Computed properties of GeSi8C (R3m)

This crystal was built from SnSi8C (R3m; itself made from Si by substitution) by replacing Sn by Ge.

How was it computed?
Structure relaxed by r2SCAN in the program VASP. Relaxed separately: the machine-learned potential PET-OMat-S.

Computing times, on virtual CPUs of a shared Intel Xeon server
Method | k-points | One run
r2SCAN (VASP) | 10×10×10 | 4.4 min on 6 CPUs
SCAN (VASP) | 10×10×10 | 10 min on 4 CPUs
PET-OMat-S | n/a | under 1 s on 1 CPU
One run is the wall time to compute the 10-atom cell from scratch, at fixed geometry with those k-points, plus any analysis of its bands, orbitals and charges, which differs between methods.

In a related crystal, the density of states at E_F still moved on a denser k-mesh. The formation energy's elemental references include diamond-cubic C. The density of states is a broadened average over interpolated bands, and can be 20% or more from the value at the Fermi level itself.

Where are the atoms?
{"space_group": "R3m (No. 160, hexagonal axes)", "abc_angstrom": [3.728, 3.728, 45.841], "angles": [90, 90, 120], "sites": [["C", "3a", 0, 0, 0.501], ["Si", "3a", 0, 0, 0.9475], ["Si", "3a", 0, 0, 0.2989], ["Si", "3a", 0, 0, 0.5425], ["Si", "3a", 0, 0, 0.1554], ["Si", "3a", 0, 0, 0.7529], ["Si", "3a", 0, 0, 0.1044], ["Si", "3a", 0, 0, 0.3502], ["Si", "3a", 0, 0, 0.7017], ["Ge", "3a", 0, 0, 0.8955]]}

What does the calculation predict?
Property | r2SCAN | PET-OMat-S
Formation energy (eV/atom) | 0.196 | 0.194
Volume per atom (Å³) | 18.39 | 18.63
Bulk modulus (GPa) | n/a | 90
Density of states at E_F (states/eV per atom) | 0.04 | n/a

It has no band gap in r2SCAN, and the states at the Fermi level are mainly Si p and Ge p. The tight-binding model GFN1-xTB disagrees on the volume per atom, giving 19.97 Å³.

What is known of its stability?
At 0 K, PET-OMat-S finds no imaginary vibration in a supercell of 40 atoms. In r2SCAN it is unstable against its elements.